Relaxed structures: HfSiO4

Films of HfSiO4 with (100) faces were cut to different thicknesses. Each has the bulk's composition, and bare surfaces. Indices refer to the conventional cell of the ordered crystal (Pmn21). The in-plane lattice was held at the bulk's, and all atoms relaxed.

The (100) surface of HfSiO4 (Pmn21), 4.5 Å film, relaxed in PBEsol:
18
Lattice="9.139 0 0 0 4.4573 0 0 0 15.9802" pbc="T T F"
O 0.139 2.599 5.739
O 2.214 0.718 6.51
Hf 2.979 2.83 6.455
O 4.643 3.801 6.468
O 6.92 1.021 6.554
Si 8.216 1.979 6.69
Si 1.536 0.493 7.99
O 9.124 1.098 7.99
O 3.828 1.959 7.99
O 7.619 3.027 7.99
O 1.704 3.279 7.99
Hf 5.943 4.362 7.99
Si 8.216 1.979 9.29
O 6.92 1.021 9.426
O 2.214 0.718 9.47
Hf 2.979 2.83 9.525
O 4.643 3.801 9.512
O 0.139 2.599 10.242

The (100) surface of HfSiO4 (Pmn21), 6.0 Å film, relaxed in PBEsol:
24
Lattice="9.139 0 0 0 4.4573 0 0 0 17.4703" pbc="T T F"
O 1.845 0.799 5.805
O 8.912 3.251 6.024
O 4.439 3.571 6.158
O 6.746 1.217 6.335
Hf 3.035 2.231 6.625
Si 0.781 4.384 6.714
Si 7.957 2.18 6.911
Hf 5.628 4.427 7.428
O 9.033 1.061 7.505
O 1.831 3.403 7.579
O 7.121 3.196 7.872
O 4.153 1.482 8.036
O 4.986 3.711 9.434
O 2.018 0.967 9.599
O 7.308 1.174 9.891
Hf 3.511 2.198 10.043
O 0.106 3.29 9.966
Si 1.182 4.409 10.56
Hf 6.104 0.002 10.845
Si 8.358 2.155 10.756
O 2.393 3.445 11.136
O 4.7 1.342 11.312
O 0.227 1.022 11.446
O 7.294 3.028 11.665

The (100) surface of HfSiO4 (Pmn21), 7.5 Å film, relaxed in PBEsol:
30
Lattice="9.139 0 0 0 4.4573 0 0 0 18.9604" pbc="T T F"
O 0.412 2.766 6.137
O 4.425 3.619 6.34
O 7.085 1.104 6.398
Hf 2.686 2.559 6.495
O 1.876 0.572 6.764
Si 8.293 2.087 6.889
Hf 5.715 0.104 7.575
O 4.218 1.499 7.684
O 7.45 3.12 7.983
Si 1.194 0.107 8.216
O 8.992 1.294 8.213
O 2.27 3.143 8.238
O 2.044 0.836 9.48
O 6.627 1.193 9.48
Hf 3.734 2.222 9.48
Si 7.983 2.249 9.48
O 0.254 3.664 9.48
O 4.936 3.828 9.48
Si 1.194 0.107 10.744
O 8.992 1.294 10.748
O 2.27 3.143 10.722
O 7.45 3.12 10.977
O 4.218 1.499 11.277
Hf 5.715 0.104 11.385
Si 8.293 2.087 12.072
O 1.876 0.572 12.196
Hf 2.686 2.559 12.465
O 7.085 1.104 12.562
O 4.425 3.619 12.62
O 0.412 2.766 12.823

The (100) surface of HfSiO4 (Pmn21), 8.9 Å film, relaxed in PBEsol:
36
Lattice="9.139 0 0 0 4.4573 0 0 0 20.4505" pbc="T T F"
O 4.646 3.613 6.229
O 7.086 1.247 6.39
Hf 3.07 2.337 6.563
O 1.816 0.776 6.718
O 0.128 3.362 6.734
Si 8.153 2.227 7.124
Hf 5.789 0.063 7.554
O 4.267 1.448 7.811
Si 0.994 4.383 7.977
O 2.29 3.176 8.088
O 7.227 3.068 8.231
O 8.904 1.241 8.25
O 4.775 3.682 9.265
O 1.85 0.721 9.445
O 6.738 1.002 9.467
O 0.204 3.485 9.511
Hf 3.358 2.147 9.627
Si 8.075 2.138 9.685
Si 1.064 4.366 10.766
Hf 5.781 4.376 10.824
O 8.935 1.257 10.94
O 7.289 2.95 11.005
O 2.401 3.23 10.983
O 4.364 1.453 11.186
O 1.912 0.839 12.22
O 0.235 3.47 12.2
O 6.849 0.947 12.362
Si 8.145 2.154 12.474
O 4.872 3.676 12.639
Hf 3.35 2.292 12.897
Si 0.986 4.456 13.327
O 9.011 1.133 13.717
O 7.323 3.004 13.733
Hf 6.069 0.109 13.887
O 2.053 3.476 14.061
O 4.493 1.384 14.221
